Relaxed structures: FeNiAsBr

In FeNiAsBr, every As atom was replaced by P or Sb. Each began in the structure of FeNiAsBr, and the atoms and the lattice relaxed within its symmetry.

FeNiSbBr (P3m1), held on the lattice of FeNiAsBr, spin-polarized, relaxed in PBEsol (VASP):
{"group": "P3m1", "cell": {"a": 3.46, "c": 6.169}, "sites": [["Br", "1c", "2/3", "1/3", 0.7511], ["Fe", "1a", 0, 0, 0.0022], ["Ni", "1a", 0, 0, 0.4909], ["Sb", "1b", "1/3", "2/3", 0.2559]]}
